Relaxed structures: La2WO6

In La2WO6, one O atom in 24 (site 2 of 3) was replaced by N or S. All runs used one cell of 36 atoms, in which the atoms and the lattice relaxed.

La2WO6 (P21/c), relaxed in PBEsol:
{"group": "P2_1/c", "cell": {"a": 5.574, "b": 6.158, "c": 9.227, "beta": 121.27}, "sites": [["La", "4e", 0.2935, 0.0814, 0.756], ["O", "4e", 0.0743, 0.0724, 0.2208], ["O", "4e", 0.2256, 0.741, 0.0879], ["O", "4e", 0.3319, 0.1569, 0.0472], ["W", "2a", 0, 0, 0]]}

La2WO6 (P21/c), relaxed in r2SCAN:
{"group": "P2_1/c", "cell": {"a": 5.599, "b": 6.222, "c": 9.276, "beta": 121.71}, "sites": [["La", "4e", 0.288, 0.0815, 0.7532], ["O", "4e", 0.0826, 0.0667, 0.2226], ["O", "4e", 0.2172, 0.7392, 0.0818], ["O", "4e", 0.3327, 0.1523, 0.0475], ["W", "2a", 0, 0, 0]]}

La2WO6 (P21/c), relaxed in r2SCAN+D3(BJ):
{"group": "P2_1/c", "cell": {"a": 5.564, "b": 6.239, "c": 9.161, "beta": 121.97}, "sites": [["La", "4e", 0.2845, 0.0836, 0.7503], ["O", "4e", 0.0933, 0.0602, 0.2284], ["O", "4e", 0.2108, 0.7358, 0.0754], ["O", "4e", 0.3361, 0.1496, 0.0475], ["W", "2a", 0, 0, 0]]}

N substituting for O (site 2 of 3) in La2WO6 (P21/c), 1 in 24, spin-polarized, relaxed in HSE06:
36
Lattice="5.6514 6.1895 -0.0135 -5.6142 6.1551 -0.0225 -4.8532 -0.0389 8.0209" pbc="T T T"
W -0.015 0.033 0.006
W 0.035 6.185 -0.018
O -4.032 5.178 0.373
O 1.651 5.22 0.373
O 0.856 1.569 0.742
O 0.843 7.734 0.755
O -0.656 5.662 1.677
O -0.671 11.897 1.67
La -2.815 6.629 1.915
La 0.467 3.58 2.042
La 2.772 6.647 2.035
La 0.385 9.769 2.032
O -1.686 2.547 2.321
O -1.766 8.765 2.269
O -3.293 4.693 3.253
O -3.261 10.787 3.256
O -4.08 2.203 3.592
O -4.027 8.25 3.616
W -2.396 3.136 3.955
W -2.413 9.198 4.001
O -0.812 4.122 4.341
O -0.823 10.201 4.373
N -1.614 1.438 4.66
O -1.561 7.651 4.713
O -2.959 3.43 5.739
O -3.092 9.674 5.708
La -5.194 2.552 5.889
La -5.267 8.755 5.923
La -7.631 5.56 6.109
La -1.989 5.676 6.098
O -4.164 0.434 6.313
O -4.141 6.641 6.303
O -5.61 4.55 7.238
O -5.667 10.756 7.247
O -6.438 7.084 7.616
O -0.787 7.162 7.59

N substituting for O (site 2 of 3) in La2WO6 (P21/c), 1 in 24, spin-polarized, relaxed in PBEsol:
36
Lattice="5.5899 6.2365 0.0008 -5.5527 6.2014 -0.0293 -4.7854 -0.0351 7.7804" pbc="T T T"
W -0.017 0.031 0.011
O -3.946 5.246 0.365
O 1.671 5.286 0.364
O 0.842 1.62 0.659
O 0.824 7.837 0.667
O -6.217 5.804 1.723
O -0.611 5.766 1.72
La -2.781 6.705 1.896
La 0.48 3.645 1.951
La 2.745 6.736 1.992
La 0.383 9.873 1.954
O -1.774 8.882 2.12
O -1.675 2.619 2.155
O -3.245 4.761 3.223
O -3.201 10.91 3.222
O -4.052 2.232 3.471
O -4.021 8.345 3.508
W -2.352 3.147 3.836
W -2.38 9.273 3.888
O -0.745 4.125 4.224
O -0.757 10.247 4.254
N -1.59 1.438 4.477
O -1.539 7.674 4.524
O -3.018 9.699 5.632
O -2.891 3.404 5.652
La -5.132 2.548 5.752
La -5.205 8.797 5.78
La -7.544 5.587 5.884
La -1.954 5.688 5.88
O -4.117 6.636 6.022
O 1.442 6.623 6.035
O -5.54 4.55 7.085
O -5.588 10.804 7.098
O -6.405 7.111 7.381
O -0.82 7.185 7.386
W -4.757 6.198 7.758

N substituting for O (site 2 of 3) in La2WO6 (P21/c), 1 in 24, spin-polarized, relaxed in r2SCAN:
36
Lattice="5.6227 6.2913 -0.0123 -5.5828 6.2537 -0.0111 -4.8344 -0.0331 7.8283" pbc="T T T"
W -0.023 0.034 0.015
O -3.975 5.31 0.384
O 1.677 5.35 0.364
O 0.832 1.639 0.622
O 0.807 7.911 0.629
O -0.585 5.841 1.737
O -6.232 5.878 1.755
La 0.474 3.675 1.943
La -2.784 6.763 1.927
La 2.761 6.795 2.004
La 0.358 9.954 1.951
O -1.823 8.984 2.133
O -1.708 2.664 2.172
O -3.25 4.811 3.286
O -3.212 11.007 3.282
O -4.071 2.273 3.49
O -4.048 8.436 3.538
W -2.369 3.186 3.853
W -2.405 9.352 3.918
O -0.76 4.147 4.243
O -0.774 10.313 4.278
N -1.608 1.449 4.491
O -1.573 7.735 4.511
O -2.893 3.414 5.677
O -3.022 9.755 5.672
La -5.152 2.577 5.805
La -5.241 8.876 5.845
La -7.622 5.634 5.925
La -1.993 5.743 5.898
O -4.184 6.667 6.061
O 1.401 6.659 6.058
O -5.579 4.585 7.171
O -5.628 10.896 7.186
O -6.461 7.149 7.439
O -0.847 7.229 7.427
W -4.807 6.251 7.806

N substituting for O (site 2 of 3) in La2WO6 (P21/c), 1 in 24, spin-polarized, relaxed in r2SCAN+D3(BJ):
36
Lattice="5.5894 6.3032 -0.0087 -5.5477 6.2637 -0.0117 -4.8019 -0.0323 7.7283" pbc="T T T"
W -0.025 0.035 0.018
O -3.937 5.329 0.381
O 1.683 5.369 0.354
O 0.827 1.656 0.578
O 0.797 7.94 0.587
O -6.172 5.917 1.77
O -0.553 5.881 1.75
La 0.48 3.691 1.9
La -2.763 6.783 1.922
La 0.35 9.981 1.912
La 2.74 6.818 1.993
O -1.71 2.695 2.105
O -1.838 9.028 2.075
O -3.225 4.833 3.285
O -3.185 11.039 3.279
O -4.052 2.286 3.443
O -4.037 8.458 3.5
W -2.347 3.193 3.797
W -2.391 9.366 3.876
O -0.734 4.146 4.185
O -0.753 10.319 4.227
N -1.592 1.445 4.41
O -1.559 7.735 4.421
O -2.845 3.393 5.634
O -2.982 9.744 5.639
La -5.11 2.573 5.749
La -7.577 5.636 5.829
La -1.977 5.744 5.804
La -5.214 8.882 5.792
O -4.177 6.652 5.949
O 1.371 6.644 5.951
O -5.541 4.58 7.115
O -5.589 10.904 7.133
O -6.435 7.149 7.347
O -0.854 7.235 7.34
W -4.776 6.262 7.704

S substituting for O (site 2 of 3) in La2WO6 (P21/c), 1 in 24, relaxed in HSE06:
36
Lattice="5.6978 6.1718 -0.0293 -5.6539 6.1315 -0.0079 -4.9118 -0.0412 8.2675" pbc="T T T"
W 0.056 6.136 0.056
O -4.112 5.126 0.435
O 1.648 5.18 0.449
O 0.819 1.537 0.839
O 0.84 7.686 0.884
O -0.766 11.764 1.592
O -0.693 5.598 1.712
La -2.83 6.69 1.902
La 2.812 6.642 2.093
La 0.365 9.727 2.093
La 0.408 3.505 2.17
O -1.925 2.781 2.27
O -1.684 8.697 2.41
O -3.295 10.674 3.309
O -3.373 4.816 3.371
O -3.951 8.14 3.649
O -4.089 2.24 3.748
W -2.503 3.321 3.968
W -2.427 9.174 4.114
O -0.826 4.039 4.402
S -7.044 7.207 4.54
O -0.847 10.14 4.546
O -1.552 7.63 4.917
O -3.006 3.554 5.783
O -3.185 9.619 5.811
La -5.19 2.541 6.022
La -5.314 8.715 6.158
La -2.043 5.746 6.307
La -7.716 5.38 6.528
O -4.148 0.469 6.612
O -4.144 6.696 6.654
O -0.086 4.637 7.375
O -5.615 4.527 7.466
O -0.778 7.193 7.797
O -6.492 7.037 7.924
W 0.74 6.171 8.231

S substituting for O (site 2 of 3) in La2WO6 (P21/c), 1 in 24, relaxed in PBEsol:
36
Lattice="5.6571 6.1886 0.0149 -5.608 6.1431 -0.029 -4.8278 -0.0289 8.0479" pbc="T T T"
W 0.052 6.158 0.047
W 5.616 6.218 0.021
O -4.041 5.149 0.429
O 1.667 5.204 0.443
O 0.818 1.563 0.803
O 0.844 7.741 0.819
O -0.733 11.799 1.648
O -0.667 5.66 1.741
La -2.809 6.715 1.89
La 2.801 6.707 2.032
O -1.893 2.829 2.149
La 0.43 3.555 2.105
La 0.393 9.765 2.06
O -1.672 8.742 2.296
O -3.343 4.836 3.33
O -3.245 10.741 3.254
O -4.049 2.227 3.64
O -3.941 8.198 3.583
W -2.457 3.311 3.883
W -2.382 9.216 4.02
O -0.775 4.064 4.322
S -6.934 7.239 4.361
O -0.772 10.174 4.439
O -1.504 7.641 4.785
O -2.954 3.515 5.71
O -3.096 9.631 5.752
La -5.149 2.533 5.888
La -5.228 8.726 6.001
La -1.968 5.719 6.143
La -7.608 5.404 6.316
O -4.099 0.449 6.371
O -4.081 6.672 6.398
O -5.642 10.769 7.218
O -5.546 4.522 7.306
O -6.424 7.063 7.691
O -0.775 7.19 7.659

S substituting for O (site 2 of 3) in La2WO6 (P21/c), 1 in 24, relaxed in r2SCAN:
36
Lattice="5.6921 6.2629 -0.0007 -5.6274 6.2027 -0.0044 -4.88 -0.0292 8.0917" pbc="T T T"
W 0.06 6.218 0.046
W 5.647 6.295 0.01
O 1.681 5.279 0.442
O -4.057 5.223 0.454
O 0.812 1.584 0.764
O 0.84 7.83 0.782
O -0.708 11.952 1.668
O -0.627 5.748 1.764
La -2.799 6.785 1.928
La 2.815 6.78 2.042
La 0.381 9.865 2.046
La 0.418 3.591 2.092
O -1.934 2.881 2.17
O -1.706 8.868 2.302
O -3.255 10.854 3.314
O -3.343 4.899 3.397
O -3.958 8.306 3.609
O -4.072 2.276 3.666
W -2.479 3.356 3.907
W -2.399 9.316 4.046
O -0.793 4.094 4.34
S -6.968 7.319 4.415
O -0.786 10.262 4.466
O -1.527 7.716 4.766
O -2.961 3.539 5.744
O -3.092 9.703 5.793
La -5.169 2.562 5.942
La -1.999 5.793 6.149
La -5.253 8.825 6.071
O -4.182 0.422 6.397
La -7.679 5.456 6.357
O -4.14 6.712 6.432
O -5.67 10.879 7.307
O -5.588 4.565 7.393
O -0.801 7.255 7.693
O -6.474 7.11 7.752

S substituting for O (site 2 of 3) in La2WO6 (P21/c), 1 in 24, relaxed in r2SCAN+D3(BJ):
36
Lattice="5.6639 6.2854 0.0095 -5.5862 6.213 0.0054 -4.85 -0.0215 7.9636" pbc="T T T"
W -0.045 0.035 0.023
W 0.062 6.231 0.037
O 1.694 5.307 0.432
O -4.008 5.254 0.47
O 0.809 1.61 0.709
O 0.832 7.878 0.714
O -0.675 12.013 1.706
O -0.576 5.81 1.79
La -2.76 6.808 1.94
La 0.418 3.62 2.041
La 2.787 6.822 2.018
La 0.384 9.899 2.006
O -1.937 2.922 2.108
O -1.723 8.936 2.228
O -3.228 10.911 3.324
O -3.312 4.922 3.403
O -4.048 2.28 3.609
O -3.947 8.356 3.572
W -2.457 3.357 3.861
W -2.375 9.349 3.994
O -0.771 4.107 4.289
S -6.891 7.349 4.338
O -0.749 10.282 4.401
O -1.509 7.72 4.645
O -2.925 3.513 5.703
O -3.02 9.691 5.768
La -5.139 2.561 5.878
La -1.971 5.794 6.038
La -5.2 8.852 6.016
La -7.64 5.472 6.239
O -4.13 6.687 6.285
O 1.47 6.673 6.259
O -5.558 4.562 7.331
O -5.615 10.89 7.26
O -6.448 7.115 7.634
O -0.813 7.271 7.588
